LaSm5IrSe2 (Amm2)

LaSm5IrSe2 was modelled from La6IrTe2 (P-62m) by replacing 83.3% of the La by Lu in an ordered pattern, then replacing Te by Se, then replacing Lu by Sm.

Method
The DFT code relaxed the cell in PBEsol, with the DFT code's soft PAW datasets, plane waves to 420 eV, Gaussian smearing of 0.1 eV. A copy was also relaxed with the machine-learned potential MACE-MPA-0.

Computing times, on virtual CPUs of a shared AMD EPYC server
Method | k-points | One run
PBEsol | 4×4×8 | 1.7 min on 8 CPUs
MACE-MPA-0 | n/a | under 1 s on 1 CPU
One run is the wall time to compute the 9-atom cell from scratch, at fixed geometry with those k-points, plus any analysis of its bands, orbitals and charges, which differs between methods.

PBEsol: Without U the 4f levels lie too near the Fermi level. The density of states is a broadened average over interpolated bands, and can be 20% or more from the value at the Fermi level itself. The spins were started parallel, and another order may lie lower.

Structure
The crystal is orthorhombic (Amm2). Its primitive cell in POSCAR format:
LaSm5IrSe2
1.0
8.2147 -0.0407 0
-4.1426 7.0938 0
0 0 3.9988
Se Sm La Ir
2 5 1 1
Direct
0.3327 0.6675 0.5
0.6675 0.3327 0.5
0.4173 0.9969 0
0.5896 0.5896 0
0.9969 0.4173 0
0.7485 0.0012 0.5
0.0012 0.7485 0.5
0.2489 0.2489 0.5
0.9975 0.9975 0

Properties
Formation energy (eV/atom): PBEsol gives −1.005, MACE-MPA-0 gives −0.922
Spin moment per atom (μB): PBEsol gives 3.62
Volume per atom (Å³): PBEsol gives 25.82, MACE-MPA-0 gives 26.62
Bulk modulus (GPa): MACE-MPA-0 gives 61
Density of states at E_F (states/eV per atom): PBEsol gives 4.81

It has no band gap in PBEsol, and the states at the Fermi level are mainly Sm f. r2SCAN in a DFT program has no result, as it didn't converge within the allowed steps.

Stability
At 0 K, MACE-MPA-0 finds a vibration that is very soft or unstable.